Ba4Sr2ZrO8 (I4/mmm)

Ba4Sr2ZrO8 was built from Sr6ZrO8 (Fm-3m) by replacing 66.7% of the Sr by Ba in an ordered pattern.

The geometry is from r2SCAN (500 eV cutoff) under symmetry constraints. Single-point runs followed with the hybrid HSE06 and the hybrid DD-RSH-CAM+SOC. Values from PBEsol follow a separate relaxation.

Computing times, on virtual CPUs of a shared AMD EPYC server
Method | k-points | One run
r2SCAN | 4×4×4 | 44 s on 1 CPU
PBEsol | 4×4×4 | 29 s on 1 CPU
r2SCAN+D3(BJ) | 4×4×4 | 26 s on 1 CPU
HSE06 | 3×3×3 | 51 s on 2 CPUs
DD-RSH-CAM+SOC | 3×3×3 | 3.9 min on 6 CPUs
One run is the wall time to compute the 15-atom cell from scratch, at fixed geometry with those k-points, plus any analysis of its bands, orbitals and charges, which differs between methods. One run of DD-RSH-CAM+SOC leaves out the run for its permittivity.

A static permittivity above about 25 can be sensitive to the pseudopotential for Ba. Programs then differ by 10 to 40%, and two that agree can share an error. DD-RSH-CAM is a range-separated dielectric-dependent hybrid on PBE, with full exact exchange at short range and a share 1/ε∞ at long range. Its range is here the published mean, and isn't fitted. By the cell's electronic permittivity in r2SCAN, 1/ε∞ is 27.9%.

The crystal is tetragonal, I4/mmm (No. 139), with a = 7.502 Å, c = 10.563 Å. Its sites are O 4d (0, 1/2, 1/4), 4e (0, 0, 0.2007), 8h (0.205, 0.205, 0); Sr 4c (0, 1/2, 0); Ba 8f (1/4, 1/4, 1/4); Zr 2a (0, 0, 0). Ba has 6 O at 2.65 to 2.70 Å; Sr has 6 O at 2.64 to 2.70 Å; Zr has 6 O at 2.12 to 2.17 Å.

Band gap (eV): r2SCAN gives 3.19, HSE06 gives 4.17, PBEsol gives 2.69, DD-RSH-CAM+SOC gives 5.50
Formation energy (eV/atom): r2SCAN gives −3.019, PBEsol gives −2.851
Volume per atom (Å³): r2SCAN gives 19.82, PBEsol gives 19.29
Mean static permittivity: r2SCAN gives 35.6
Bulk modulus (GPa): PBEsol gives 84
Harmonic-mean electron mass (m_e): r2SCAN gives 0.622, PBEsol gives 0.618
Harmonic-mean hole mass (m_e): PBEsol gives 0.89

In r2SCAN the gap is direct; the valence edge is mainly O p. The force field rigid-ion Morse disagrees on the bulk modulus, giving 60 GPa.

At 0 K, r2SCAN finds no imaginary vibration at the zone centre, though PBEsol finds a vibration that is very soft or unstable. Its r2SCAN energy of mixing from Sr6ZrO8 and Ba6ZrO8 in the Fm-3m structure is +33 meV/atom.